Relaxed structures: Ga3PAs2

In Ga3PAs2, every P atom was replaced by N or Sb. Each began in the structure of Ga3PAs2, and the atoms and the lattice relaxed within its symmetry.

Ga3PAs2 (I-4m2), relaxed in r2SCAN (our DFT code):
{"group": "I-4m2", "cell": {"a": 3.958, "c": 16.762}, "sites": [["As", "4f", 0, 0.5, 0.0852], ["Ga", "2b", 0, 0, 0.5], ["Ga", "4e", 0, 0, 0.1705], ["P", "2d", 0, 0.5, 0.75]]}

Ga3PAs2 (I-4m2), relaxed in LDA (GPAW):
{"group": "I-4m2", "cell": {"a": 3.939, "c": 16.662}, "sites": [["As", "4f", 0, 0.5, 0.0851], ["Ga", "2b", 0, 0, 0.5], ["Ga", "4e", 0, 0, 0.1703], ["P", "2d", 0, 0.5, 0.75]]}

Ga3PAs2 (I-4m2), relaxed in r2SCAN+D3(BJ)-ATM (our DFT code):
{"group": "I-4m2", "cell": {"a": 3.943, "c": 16.7}, "sites": [["As", "4f", 0, 0.5, 0.0852], ["Ga", "2b", 0, 0, 0.5], ["Ga", "4e", 0, 0, 0.1705], ["P", "2d", 0, 0.5, 0.75]]}

Ga3PAs2 (I-4m2), relaxed in MS1 (VASP):
{"group": "I-4m2", "cell": {"a": 3.975, "c": 16.834}, "sites": [["As", "4f", 0, 0.5, 0.0848], ["Ga", "2b", 0, 0, 0.5], ["Ga", "4e", 0, 0, 0.1697], ["P", "2d", 0, 0.5, 0.75]]}

Ga3PAs2 (I-4m2), relaxed in HSE06 (our DFT code):
{"group": "I-4m2", "cell": {"a": 3.966, "c": 16.832}, "sites": [["As", "4f", 0, 0.5, 0.0852], ["Ga", "2b", 0, 0, 0.5], ["Ga", "4e", 0, 0, 0.1705], ["P", "2d", 0, 0.5, 0.75]]}

Ga3PAs2 (I-4m2), relaxed in r2SCANh (VASP):
{"group": "I-4m2", "cell": {"a": 3.947, "c": 16.752}, "sites": [["As", "4f", 0, 0.5, 0.0852], ["Ga", "2b", 0, 0, 0.5], ["Ga", "4e", 0, 0, 0.1704], ["P", "2d", 0, 0.5, 0.75]]}

Ga3NAs2 (I-4m2), relaxed in r2SCAN (our DFT code):
{"group": "I-4m2", "cell": {"a": 3.751, "c": 15.661}, "sites": [["As", "4f", 0, 0.5, 0.0943], ["Ga", "2b", 0, 0, 0.5], ["Ga", "4e", 0, 0, 0.1893], ["N", "2d", 0, 0.5, 0.75]]}

Ga3NAs2 (I-4m2), relaxed in r2SCAN+D3(BJ)-ATM (our DFT code):
{"group": "I-4m2", "cell": {"a": 3.74, "c": 15.6}, "sites": [["As", "4f", 0, 0.5, 0.0944], ["Ga", "2b", 0, 0, 0.5], ["Ga", "4e", 0, 0, 0.1895], ["N", "2d", 0, 0.5, 0.75]]}

Ga3NAs2 (I-4m2), relaxed in HSE06 (our DFT code):
{"group": "I-4m2", "cell": {"a": 3.758, "c": 15.65}, "sites": [["As", "4f", 0, 0.5, 0.0945], ["Ga", "2b", 0, 0, 0.5], ["Ga", "4e", 0, 0, 0.1895], ["N", "2d", 0, 0.5, 0.75]]}

Ga3NAs2 (I-4m2), relaxed in r2SCANh (VASP):
{"group": "I-4m2", "cell": {"a": 3.744, "c": 15.597}, "sites": [["As", "4f", 0, 0.5, 0.0943], ["Ga", "2b", 0, 0, 0.5], ["Ga", "4e", 0, 0, 0.189], ["N", "2d", 0, 0.5, 0.75]]}

Ga3SbAs2 (I-4m2), relaxed in r2SCAN (our DFT code):
{"group": "I-4m2", "cell": {"a": 4.124, "c": 17.434}, "sites": [["As", "4f", 0, 0.5, 0.0793], ["Ga", "2b", 0, 0, 0.5], ["Ga", "4e", 0, 0, 0.1587], ["Sb", "2d", 0, 0.5, 0.75]]}

Ga3SbAs2 (I-4m2), relaxed in LDA (GPAW):
{"group": "I-4m2", "cell": {"a": 4.089, "c": 17.251}, "sites": [["As", "4f", 0, 0.5, 0.0795], ["Ga", "2b", 0, 0, 0.5], ["Ga", "4e", 0, 0, 0.1592], ["Sb", "2d", 0, 0.5, 0.75]]}

Ga3SbAs2 (I-4m2), relaxed in r2SCAN+D3(BJ)-ATM (our DFT code):
{"group": "I-4m2", "cell": {"a": 4.108, "c": 17.362}, "sites": [["As", "4f", 0, 0.5, 0.0792], ["Ga", "2b", 0, 0, 0.5], ["Ga", "4e", 0, 0, 0.1586], ["Sb", "2d", 0, 0.5, 0.75]]}

Ga3SbAs2 (I-4m2), relaxed in MS1 (VASP):
{"group": "I-4m2", "cell": {"a": 4.141, "c": 17.487}, "sites": [["As", "4f", 0, 0.5, 0.0788], ["Ga", "2b", 0, 0, 0.5], ["Ga", "4e", 0, 0, 0.1574], ["Sb", "2d", 0, 0.5, 0.75]]}

Ga3SbAs2 (I-4m2), relaxed in HSE06 (our DFT code):
{"group": "I-4m2", "cell": {"a": 4.128, "c": 17.508}, "sites": [["As", "4f", 0, 0.5, 0.0794], ["Ga", "2b", 0, 0, 0.5], ["Ga", "4e", 0, 0, 0.1588], ["Sb", "2d", 0, 0.5, 0.75]]}

Ga3SbAs2 (I-4m2), relaxed in r2SCANh (VASP):
{"group": "I-4m2", "cell": {"a": 4.108, "c": 17.439}, "sites": [["As", "4f", 0, 0.5, 0.0793], ["Ga", "2b", 0, 0, 0.5], ["Ga", "4e", 0, 0, 0.1587], ["Sb", "2d", 0, 0.5, 0.75]]}
